Relaxed structures: TiAl3N4

The amount of Pb in TiAl3N4 was varied, by putting it in place of one Ti atom in cells of 64 and 40 atoms. In each cell the atoms and the lattice relaxed.

TiAl3N4 (I4/mmm), relaxed in HISS:
{"group": "I4/mmm", "cell": {"a": 4.073, "c": 8.171}, "sites": [["Al", "2b", 0, 0, 0.5], ["Al", "4d", 0, 0.5, 0.25], ["N", "4c", 0, 0.5, 0], ["N", "4e", 0, 0, 0.259], ["Ti", "2a", 0, 0, 0]]}

TiAl3N4 (I4/mmm), relaxed in HSE06:
{"group": "I4/mmm", "cell": {"a": 4.091, "c": 8.206}, "sites": [["Al", "2b", 0, 0, 0.5], ["Al", "4d", 0, 0.5, 0.25], ["N", "4c", 0, 0.5, 0], ["N", "4e", 0, 0, 0.2592], ["Ti", "2a", 0, 0, 0]]}

Pb substituting for Ti in TiAl3N4 (I4/mmm), 12.5% Pb, relaxed in r2SCAN:
{"group": "P4/mmm", "cell": {"a": 8.271, "c": 8.288}, "sites": [["Al", "1b", 0, 0, 0.5], ["Al", "1d", 0.5, 0.5, 0.5], ["Al", "2e", 0, 0.5, 0.5], ["Al", "4j", 0.256, 0.256, 0], ["Al", "8s", 0, 0.255, 0.2567], ["Al", "8t", 0.2513, 0.5, 0.2508], ["N", "2g", 0, 0, 0.269], ["N", "2h", 0.5, 0.5, 0.261], ["N", "4i", 0, 0.5, 0.2604], ["N", "4l", 0, 0.2592, 0], ["N", "4m", 0, 0.252, 0.5], ["N", "4n", 0.2501, 0.5, 0], ["N", "4o", 0.2503, 0.5, 0.5], ["N", "8r", 0.2498, 0.2498, 0.2387], ["Pb", "1a", 0, 0, 0], ["Ti", "1c", 0.5, 0.5, 0], ["Ti", "2f", 0, 0.5, 0], ["Ti", "4k", 0.252, 0.252, 0.5]]}

Pb substituting for Ti in TiAl3N4 (I4/mmm), 12.5% Pb, relaxed in PBEsol:
{"group": "P4/mmm", "cell": {"a": 8.263, "c": 8.282}, "sites": [["Al", "1b", 0, 0, 0.5], ["Al", "1d", 0.5, 0.5, 0.5], ["Al", "2e", 0, 0.5, 0.5], ["Al", "4j", 0.256, 0.256, 0], ["Al", "8s", 0, 0.2549, 0.2566], ["Al", "8t", 0.2513, 0.5, 0.2508], ["N", "2g", 0, 0, 0.2686], ["N", "2h", 0.5, 0.5, 0.2603], ["N", "4i", 0, 0.5, 0.2597], ["N", "4l", 0, 0.2594, 0], ["N", "4m", 0, 0.2518, 0.5], ["N", "4n", 0.2499, 0.5, 0], ["N", "4o", 0.2503, 0.5, 0.5], ["N", "8r", 0.2497, 0.2497, 0.2394], ["Pb", "1a", 0, 0, 0], ["Ti", "1c", 0.5, 0.5, 0], ["Ti", "2f", 0, 0.5, 0], ["Ti", "4k", 0.2521, 0.2521, 0.5]]}

Pb substituting for Ti in TiAl3N4 (I4/mmm), 20% Pb, relaxed in r2SCAN:
{"group": "I4/m", "cell": {"a": 9.37, "c": 8.311}, "sites": [["Al", "2b", 0, 0, 0.5], ["Al", "4d", 0, 0.5, 0.25], ["Al", "8h", 0.0993, 0.3025, 0], ["Al", "16i", 0.1027, 0.7979, 0.2519], ["N", "4c", 0, 0.5, 0], ["N", "4e", 0, 0, 0.2787], ["N", "8h", 0.1042, 0.7983, 0.5], ["N", "8h", 0.1097, 0.7803, 0], ["N", "16i", 0.0978, 0.299, 0.2397], ["Pb", "2a", 0, 0, 0], ["Ti", "8h", 0.0927, 0.2983, 0.5]]}

Pb substituting for Ti in TiAl3N4 (I4/mmm), 20% Pb, relaxed in PBEsol:
{"group": "I4/m", "cell": {"a": 9.35, "c": 8.301}, "sites": [["Al", "2b", 0, 0, 0.5], ["Al", "4d", 0, 0.5, 0.25], ["Al", "8h", 0.0991, 0.3027, 0], ["Al", "16i", 0.1029, 0.7976, 0.2517], ["N", "4c", 0, 0.5, 0], ["N", "4e", 0, 0, 0.2768], ["N", "8h", 0.1043, 0.7991, 0.5], ["N", "8h", 0.1093, 0.7815, 0], ["N", "16i", 0.098, 0.2992, 0.2404], ["Pb", "2a", 0, 0, 0], ["Ti", "8h", 0.0918, 0.2977, 0.5]]}

Pb substituting for Ti in TiAl3N4 (I4/mmm), 20% Pb, relaxed in HISS:
{"group": "I4/m", "cell": {"a": 9.288, "c": 8.305}, "sites": [["Al", "2b", 0, 0, 0.5], ["Al", "4d", 0, 0.5, 0.25], ["Al", "8h", 0.1004, 0.3008, 0], ["Al", "16i", 0.103, 0.7983, 0.2536], ["N", "4c", 0, 0.5, 0], ["N", "4e", 0, 0, 0.2791], ["N", "8h", 0.1025, 0.7972, 0.5], ["N", "8h", 0.1111, 0.7793, 0], ["N", "16i", 0.0977, 0.2983, 0.239], ["Pb", "2a", 0, 0, 0], ["Ti", "8h", 0.0917, 0.3028, 0.5]]}

Pb substituting for Ti in TiAl3N4 (I4/mmm), 20% Pb, relaxed in HSE06:
{"group": "I4/m", "cell": {"a": 9.321, "c": 8.33}, "sites": [["Al", "2b", 0, 0, 0.5], ["Al", "4d", 0, 0.5, 0.25], ["Al", "8h", 0.0998, 0.3013, 0], ["Al", "16i", 0.1029, 0.7982, 0.2529], ["N", "4c", 0, 0.5, 0], ["N", "4e", 0, 0, 0.279], ["N", "8h", 0.1031, 0.7978, 0.5], ["N", "8h", 0.1111, 0.779, 0], ["N", "16i", 0.0977, 0.2986, 0.2392], ["Pb", "2a", 0, 0, 0], ["Ti", "8h", 0.0918, 0.3012, 0.5]]}
